Relaxed structures: NbPtB

In NbPtB, one B atom in 10 was replaced by C, P or Ga. All runs used one cell of 30 atoms, in which the atoms and the lattice relaxed.

NbPtB (Cmcm), relaxed in r2SCAN:
{"group": "Cmcm", "cell": {"a": 3.452, "b": 13.991, "c": 3.148}, "sites": [["B", "4c", 0, 0.4688, 0.75], ["Nb", "4c", 0, 0.0911, 0.75], ["Pt", "4c", 0, 0.3043, 0.75]]}

NbPtB (Cmcm), relaxed in PBEsol:
{"group": "Cmcm", "cell": {"a": 3.433, "b": 13.897, "c": 3.134}, "sites": [["B", "4c", 0, 0.4684, 0.75], ["Nb", "4c", 0, 0.0912, 0.75], ["Pt", "4c", 0, 0.3037, 0.75]]}

NbPtB (Cmcm), relaxed in r2SCAN+D3(BJ):
{"group": "Cmcm", "cell": {"a": 3.436, "b": 13.935, "c": 3.133}, "sites": [["B", "4c", 0, 0.4688, 0.75], ["Nb", "4c", 0, 0.0911, 0.75], ["Pt", "4c", 0, 0.3041, 0.75]]}

NbPtB (Cmcm), relaxed in HSE06:
{"group": "Cmcm", "cell": {"a": 3.421, "b": 13.949, "c": 3.149}, "sites": [["B", "4c", 0, 0.4686, 0.25], ["Nb", "4c", 0, 0.091, 0.25], ["Pt", "4c", 0, 0.3047, 0.25]]}

C substituting for B in NbPtB (Cmcm), 1 in 10, relaxed in r2SCAN:
30
Lattice="-3.487 0 -6.201 6.9713 0 -3.099 1.7435 -7.008 3.1005" pbc="T T T"
Nb 0.01 -1.273 -7.007
Nb 3.48 -1.265 -6.991
Nb 5.272 -5.731 -5.417
Pt -1.736 -2.737 -5.431
Pt 1.746 -2.728 -5.448
Pt 5.224 -2.728 -5.402
B -1.729 -0.445 -5.424
B 1.749 -0.441 -5.448
B 5.221 -0.441 -5.401
B -0.001 -6.589 -3.875
B 3.485 -6.566 -3.926
Pt 3.459 -4.286 -3.904
Pt -0.001 -4.25 -3.875
Nb -0.001 -1.285 -3.875
Nb 3.49 -1.265 -3.858
Nb 1.739 -5.749 -2.336
Nb 5.228 -5.724 -2.324
Pt 5.228 -2.833 -2.324
Pt 1.735 -2.737 -2.32
B 1.728 -0.445 -2.327
C 5.228 -0.282 -2.324
B 0.015 -6.583 -0.759
B 3.471 -6.583 -0.791
Pt 0.023 -4.274 -0.782
Pt 3.463 -4.274 -0.768
B 6.972 -6.566 -0.723
Pt 6.998 -4.286 -0.745
Nb -0.011 -1.273 -0.743
Nb 1.747 -5.749 0.786
Nb 5.185 -5.731 0.769

C substituting for B in NbPtB (Cmcm), 1 in 10, relaxed in PBEsol:
30
Lattice="-3.4608 0 -6.1842 6.9208 0 -3.0917 1.7304 -6.9583 3.0921" pbc="T T T"
Nb 0.017 -1.264 -6.986
Nb 3.449 -1.258 -6.975
Nb 5.222 -5.694 -5.406
Pt -1.725 -2.725 -5.421
Pt 1.734 -2.718 -5.422
Pt 5.187 -2.718 -5.4
B -1.716 -0.448 -5.411
B 1.738 -0.444 -5.429
B 5.183 -0.444 -5.393
B 0 -6.534 -3.865
B 3.461 -6.516 -3.91
Pt 0 -4.217 -3.865
Pt 3.44 -4.244 -3.89
Nb 0 -1.276 -3.865
Nb 3.472 -1.258 -3.847
Nb 1.73 -5.704 -2.328
Nb 5.191 -5.683 -2.319
Pt 5.191 -2.812 -2.319
Pt 1.725 -2.725 -2.309
B 1.716 -0.448 -2.319
C 5.191 -0.298 -2.319
B 0.011 -6.529 -0.762
B 3.45 -6.529 -0.784
Pt 0.016 -4.236 -0.785
Pt 3.444 -4.236 -0.761
B 6.92 -6.516 -0.728
Pt 6.942 -4.244 -0.747
Nb -0.017 -1.264 -0.744
Nb 1.731 -5.704 0.782
Nb 5.159 -5.694 0.769

C substituting for B in NbPtB (Cmcm), 1 in 10, relaxed in r2SCAN+D3(BJ):
30
Lattice="-3.4698 0 -6.1745 6.9377 0 -3.0862 1.7349 -6.9771 3.0873" pbc="T T T"
Nb 0.01 -1.267 -6.977
Nb 3.464 -1.26 -6.961
Nb 5.245 -5.706 -5.395
Pt -1.728 -2.729 -5.407
Pt 1.737 -2.721 -5.423
Pt 5.2 -2.721 -5.381
B -1.721 -0.444 -5.401
B 1.74 -0.44 -5.424
B 5.196 -0.44 -5.379
B -0.001 -6.558 -3.859
B 3.468 -6.537 -3.907
Pt 3.444 -4.263 -3.886
Pt -0.001 -4.229 -3.859
Nb -0.001 -1.279 -3.859
Nb 3.473 -1.26 -3.843
Nb 1.731 -5.722 -2.325
Nb 5.203 -5.699 -2.315
Pt 5.203 -2.817 -2.315
Pt 1.727 -2.729 -2.311
B 1.72 -0.444 -2.317
C 5.203 -0.287 -2.315
B 0.014 -6.552 -0.756
B 3.455 -6.552 -0.787
Pt 0.022 -4.252 -0.778
Pt 3.447 -4.252 -0.766
B 6.938 -6.537 -0.722
Pt 6.962 -4.263 -0.743
Nb -0.011 -1.267 -0.741
Nb 1.738 -5.722 0.782
Nb 5.161 -5.706 0.765

C substituting for B in NbPtB (Cmcm), 1 in 10, relaxed in HSE06:
30
Lattice="-3.448 0 -6.2228 6.8929 0 -3.1097 1.724 -6.977 3.1114" pbc="T T T"
Nb 0.008 -1.266 -7.027
Nb 3.441 -1.259 -7.013
Pt 1.726 -2.715 -5.461
B 1.729 -0.443 -5.463
Nb 5.202 -5.711 -5.438
Pt -1.718 -2.723 -5.449
Pt 5.166 -2.715 -5.426
B -1.711 -0.447 -5.444
B 5.163 -0.443 -5.424
B -0.001 -6.553 -3.889
B 3.446 -6.536 -3.936
Pt 3.425 -4.269 -3.911
Pt -0.001 -4.24 -3.889
Nb -0.001 -1.28 -3.889
Nb 3.451 -1.259 -3.874
Nb 1.72 -5.72 -2.341
Nb 5.17 -5.697 -2.332
Pt 5.17 -2.797 -2.332
Pt 1.716 -2.723 -2.329
B 1.71 -0.447 -2.334
C 5.17 -0.304 -2.332
B 0.013 -6.547 -0.764
B 3.433 -6.547 -0.791
Pt 0.018 -4.258 -0.785
Pt 3.429 -4.258 -0.77
Pt 6.915 -4.269 -0.754
Nb -0.009 -1.266 -0.751
B 6.894 -6.536 -0.728
Nb 1.726 -5.72 0.787
Nb 5.138 -5.711 0.773

P substituting for B in NbPtB (Cmcm), 1 in 10, relaxed in r2SCAN:
30
Lattice="-3.4797 0 -6.3814 6.962 0 -3.1922 1.7398 -6.9624 3.1907" pbc="T T T"
Pt 3.495 -4.236 -7.135
Nb -0.069 -1.282 -7.136
Nb 3.549 -1.275 -7.134
Nb 5.279 -5.67 -5.582
Pt -1.75 -2.745 -5.556
Pt 1.722 -2.73 -5.62
B -1.727 -0.427 -5.576
B 1.725 -0.429 -5.566
B 5.238 -0.429 -5.604
Pt 5.241 -2.73 -5.55
B 0.001 -6.52 -3.989
Pt 0.001 -4.213 -3.989
Pt 3.469 -4.236 -4.034
Nb 0.001 -1.266 -3.989
Nb 3.415 -1.275 -4.035
B 3.476 -6.47 -3.889
Nb 1.726 -5.686 -2.391
Nb 5.222 -5.698 -2.394
Pt 5.222 -2.83 -2.394
Pt 1.752 -2.745 -2.422
P 5.222 -0.523 -2.394
B 1.728 -0.427 -2.402
B 6.967 -6.47 -0.899
B 0.017 -6.521 -0.798
B 3.464 -6.521 -0.798
Pt 0.029 -4.223 -0.788
Pt 3.452 -4.223 -0.808
Nb 0.07 -1.282 -0.841
Nb 1.755 -5.686 0.795
Nb 5.164 -5.67 0.794

P substituting for B in NbPtB (Cmcm), 1 in 10, relaxed in PBEsol:
30
Lattice="-3.4569 0 -6.3553 6.9157 0 -3.1787 1.7284 -6.9231 3.1776" pbc="T T T"
Pt 3.472 -4.202 -7.106
Nb -0.063 -1.275 -7.11
Nb 3.518 -1.269 -7.106
Nb 5.241 -5.637 -5.558
Pt 1.709 -2.723 -5.594
B -1.716 -0.43 -5.554
B 5.202 -0.432 -5.581
Pt -1.738 -2.735 -5.532
Pt 5.208 -2.723 -5.53
B 1.714 -0.432 -5.542
B 0 -6.48 -3.972
Pt 0 -4.185 -3.972
Pt 3.445 -4.202 -4.017
Nb 0 -1.26 -3.972
Nb 3.398 -1.269 -4.017
B 3.453 -6.427 -3.872
Nb 1.716 -5.653 -2.381
Nb 5.187 -5.664 -2.384
Pt 5.187 -2.826 -2.384
Pt 1.739 -2.735 -2.412
P 5.187 -0.52 -2.384
B 1.717 -0.43 -2.391
B 6.92 -6.427 -0.896
B 0.016 -6.48 -0.796
B 3.442 -6.48 -0.793
Pt 0.031 -4.192 -0.788
Pt 3.427 -4.192 -0.802
Nb 0.064 -1.275 -0.835
Nb 1.742 -5.653 0.792
Nb 5.133 -5.637 0.79

P substituting for B in NbPtB (Cmcm), 1 in 10, relaxed in r2SCAN+D3(BJ):
30
Lattice="-3.4611 0 -6.3536 6.9247 0 -3.1782 1.7305 -6.9349 3.1768" pbc="T T T"
Pt 3.476 -4.215 -7.106
Nb -0.066 -1.277 -7.106
Nb 3.527 -1.27 -7.104
Nb 5.249 -5.648 -5.557
Pt 1.712 -2.723 -5.594
B -1.718 -0.426 -5.551
B 5.21 -0.428 -5.579
Pt -1.74 -2.737 -5.532
Pt 5.214 -2.723 -5.527
B 1.716 -0.428 -5.541
B 0.001 -6.494 -3.971
Pt 0.001 -4.195 -3.971
Pt 3.45 -4.215 -4.015
Nb 0.001 -1.261 -3.971
Nb 3.399 -1.27 -4.017
B 3.458 -6.445 -3.873
Nb 1.717 -5.663 -2.38
Nb 5.194 -5.675 -2.384
Pt 5.194 -2.821 -2.384
Pt 1.742 -2.737 -2.411
P 5.194 -0.52 -2.384
B 1.719 -0.426 -2.391
B 6.929 -6.445 -0.894
B 0.017 -6.495 -0.795
B 3.446 -6.495 -0.794
Pt 0.029 -4.204 -0.785
Pt 3.434 -4.204 -0.804
Nb 0.067 -1.277 -0.836
Nb 1.745 -5.663 0.791
Nb 5.139 -5.648 0.79

P substituting for B in NbPtB (Cmcm), 1 in 10, relaxed in HSE06:
30
Lattice="-3.4528 0 -6.38 6.9094 0 -3.1921 1.7264 -6.9345 3.19" pbc="T T T"
Pt 3.469 -4.218 -7.14
Nb -0.063 -1.277 -7.136
Nb 3.518 -1.272 -7.135
Nb 5.234 -5.645 -5.581
Pt -1.734 -2.73 -5.558
Pt 1.71 -2.718 -5.614
Pt 5.201 -2.718 -5.554
B -1.712 -0.43 -5.576
B 1.714 -0.433 -5.563
B 5.198 -0.433 -5.605
B 0.001 -6.489 -3.988
Pt 0.001 -4.202 -3.988
Pt 3.442 -4.218 -4.029
Nb 0.001 -1.261 -3.988
Nb 3.393 -1.272 -4.034
B 3.451 -6.442 -3.888
Nb 1.716 -5.663 -2.39
Nb 5.182 -5.673 -2.394
Pt 5.182 -2.814 -2.394
Pt 1.736 -2.73 -2.418
P 5.182 -0.521 -2.394
B 1.714 -0.43 -2.401
B 6.913 -6.442 -0.9
B 0.016 -6.491 -0.8
B 3.439 -6.491 -0.796
Pt 0.028 -4.209 -0.791
Pt 3.426 -4.209 -0.805
Nb 0.065 -1.277 -0.84
Nb 1.739 -5.663 0.794
Nb 5.13 -5.645 0.793

Ga substituting for B in NbPtB (Cmcm), 1 in 10, relaxed in r2SCAN:
30
Lattice="-3.4693 0 -6.4374 6.9298 0 -3.214 1.7347 -7.0065 3.2187" pbc="T T T"
Pt 3.494 -4.272 -7.156
Nb -0.092 -1.31 -7.182
Nb 3.543 -1.299 -7.172
Pt 1.693 -2.747 -5.699
Nb 5.304 -5.659 -5.616
Pt -1.761 -2.76 -5.575
Pt 5.233 -2.747 -5.559
B -1.739 -0.432 -5.616
B 1.712 -0.427 -5.611
B 5.213 -0.427 -5.647
Pt 3.431 -4.272 -4.102
Nb 3.382 -1.299 -4.086
B -0.002 -6.563 -4.022
Pt -0.002 -4.226 -4.022
Nb -0.002 -1.265 -4.022
B 3.459 -6.485 -3.867
Pt 1.756 -2.76 -2.469
Nb 1.714 -5.729 -2.414
Nb 5.197 -5.727 -2.41
Pt 5.197 -2.919 -2.41
Ga 5.197 -0.522 -2.41
B 1.735 -0.432 -2.428
B 6.935 -6.485 -0.954
Nb 0.088 -1.31 -0.862
B 0.014 -6.565 -0.804
B 3.451 -6.565 -0.803
Pt 0.062 -4.251 -0.786
Pt 3.403 -4.251 -0.821
Nb 1.751 -5.729 0.807
Nb 5.091 -5.659 0.795

Ga substituting for B in NbPtB (Cmcm), 1 in 10, relaxed in PBEsol:
30
Lattice="-3.448 0 -6.4079 6.8868 0 -3.199 1.724 -6.9651 3.2039" pbc="T T T"
Nb -0.092 -1.303 -7.15
Pt 3.472 -4.238 -7.122
Nb 3.518 -1.292 -7.137
Pt 1.679 -2.74 -5.672
Nb 5.27 -5.625 -5.588
B -1.729 -0.435 -5.59
B 1.7 -0.431 -5.587
B 5.182 -0.431 -5.619
Pt -1.75 -2.751 -5.547
Pt 5.204 -2.74 -5.534
Pt 3.41 -4.238 -4.085
Nb 3.364 -1.292 -4.069
B -0.002 -6.521 -4.004
Pt -0.002 -4.195 -4.004
Nb -0.002 -1.261 -4.004
B 3.437 -6.44 -3.851
Pt 1.746 -2.751 -2.461
Nb 1.703 -5.694 -2.404
Nb 5.165 -5.692 -2.399
Pt 5.165 -2.908 -2.399
Ga 5.165 -0.518 -2.399
B 1.725 -0.435 -2.417
B 6.894 -6.44 -0.947
Nb 0.087 -1.303 -0.857
B 0.016 -6.522 -0.799
B 3.428 -6.522 -0.801
Pt 0.066 -4.218 -0.783
Pt 3.378 -4.218 -0.817
Nb 1.74 -5.694 0.804
Nb 5.06 -5.625 0.79

Ga substituting for B in NbPtB (Cmcm), 1 in 10, relaxed in r2SCAN+D3(BJ):
30
Lattice="-3.4517 0 -6.4071 6.8952 0 -3.1992 1.7258 -6.9786 3.2036" pbc="T T T"
Pt 3.477 -4.251 -7.125
Nb -0.09 -1.304 -7.149
Nb 3.524 -1.294 -7.139
Pt 1.684 -2.74 -5.671
Nb 5.275 -5.638 -5.589
B -1.732 -0.432 -5.59
B 1.703 -0.427 -5.586
B 5.188 -0.427 -5.62
Pt -1.752 -2.752 -5.549
Pt 5.207 -2.74 -5.535
Pt 3.415 -4.251 -4.081
Nb 3.367 -1.294 -4.067
B -0.002 -6.536 -4.003
Pt -0.002 -4.207 -4.003
Nb -0.002 -1.261 -4.003
B 3.441 -6.458 -3.851
Pt 1.747 -2.752 -2.458
Nb 1.705 -5.706 -2.403
Nb 5.171 -5.704 -2.399
Pt 5.171 -2.907 -2.399
Ga 5.171 -0.52 -2.399
B 1.728 -0.432 -2.417
B 6.901 -6.458 -0.948
Nb 0.086 -1.304 -0.857
B 0.014 -6.539 -0.799
B 3.434 -6.539 -0.8
Pt 0.063 -4.231 -0.783
Pt 3.385 -4.231 -0.817
Nb 1.743 -5.706 0.803
Nb 5.068 -5.638 0.791

Ga substituting for B in NbPtB (Cmcm), 1 in 10, relaxed in HSE06:
30
Lattice="-3.4445 0 -6.424 6.8798 0 -3.2071 1.7222 -6.9923 3.212" pbc="T T T"
Nb -0.089 -1.305 -7.166
Nb 3.516 -1.296 -7.156
Pt 3.473 -4.266 -7.143
Pt 1.679 -2.739 -5.685
Nb 5.263 -5.645 -5.602
Pt -1.747 -2.747 -5.567
B -1.729 -0.432 -5.604
B 1.701 -0.43 -5.599
B 5.174 -0.43 -5.636
Pt 5.196 -2.739 -5.55
Pt 3.402 -4.266 -4.091
Nb 3.359 -1.296 -4.079
B -0.002 -6.546 -4.014
Pt -0.002 -4.225 -4.014
Nb -0.002 -1.26 -4.014
B 3.437 -6.473 -3.857
Pt 1.743 -2.747 -2.461
Nb 1.705 -5.721 -2.408
Nb 5.16 -5.714 -2.405
Pt 5.16 -2.912 -2.405
Ga 5.16 -0.523 -2.405
B 1.724 -0.432 -2.424
B 6.882 -6.473 -0.953
Nb 0.084 -1.305 -0.862
B 0.013 -6.55 -0.802
B 3.427 -6.55 -0.801
Pt 0.065 -4.247 -0.789
Pt 3.375 -4.247 -0.814
Nb 1.735 -5.721 0.805
Nb 5.057 -5.645 0.792
